Tetragonal WZnAl2 from first principles

The starting structure is a calculated one from the Alexandria database (agm003186232).

Our DFT code relaxed the cell in r2SCAN, with our DFT code's soft PAW datasets, plane waves to 500 eV, Gaussian smearing of 0.1 eV. A copy was also relaxed with the hybrid HSE06 (our DFT code), PBEsol (our DFT code) and the machine-learned potential MACE-MPA-0.

Computing times, on virtual CPUs of a shared Intel Xeon server
Method | k-points | One run
r2SCAN (our DFT code) | 11×11×11 | 45 s on 1 CPU
r2SCAN (VASP) | 11×11×11 | not given
PBEsol (our DFT code) | 11×11×11 | 36 s on 1 CPU
OFR2 (VASP) | 11×11×11 | not given
r2SCAN+SOC (our DFT code) | 11×11×11 | 60 s on 1 CPU
HSE06 (our DFT code) | 9×9×9 | 28 s on 4 CPUs
MACE-MPA-0 | n/a | under 1 s on 1 CPU
One run is the wall time to compute the 4-atom cell from scratch, at fixed geometry with those k-points, plus any analysis of its bands, orbitals and charges, which differs between methods.

HSE06 tends to make a metal's bands too wide and its moments too large, so a GGA is often nearer to measurement. The density of states is a broadened average over interpolated bands, and can be 20% or more from the value at the Fermi level itself.

The crystal is tetragonal (I4/mmm). Its primitive cell in extended XYZ format, in Å:
4
Lattice="-3.7634 0 0 0 3.7634 0 1.8817 -1.8817 -4.1192" pbc="T T T"
Al -1.882 0 -2.06
Al 0 1.882 -2.06
Zn -1.882 1.882 0
W 0 0 0

At 0 K, PBEsol finds no imaginary vibration at the zone centre.

Formation energy (eV/atom): r2SCAN gives −0.156, HSE06 gives −0.148, PBEsol gives −0.125, MACE-MPA-0 gives −0.109
Volume per atom (Å³): r2SCAN gives 14.59, HSE06 gives 14.66, PBEsol gives 14.49, MACE-MPA-0 gives 14.32
Bulk modulus (GPa): HSE06 gives 163, PBEsol gives 163, MACE-MPA-0 gives 149
Density of states at E_F (states/eV per atom): r2SCAN gives 0.07, HSE06 gives 0.05, PBEsol gives 0.08
Shear modulus (GPa): HSE06 gives 121, PBEsol gives 116, MACE-MPA-0 gives 59
Debye temperature from elasticity (K): HSE06 gives 505, PBEsol gives 493, MACE-MPA-0 gives 357
Highest phonon at Γ (cm⁻¹): HSE06 gives 395, PBEsol gives 395, MACE-MPA-0 gives 290

It has no band gap in r2SCAN, and the states at the Fermi level are mainly W d. It has none in HSE06 either.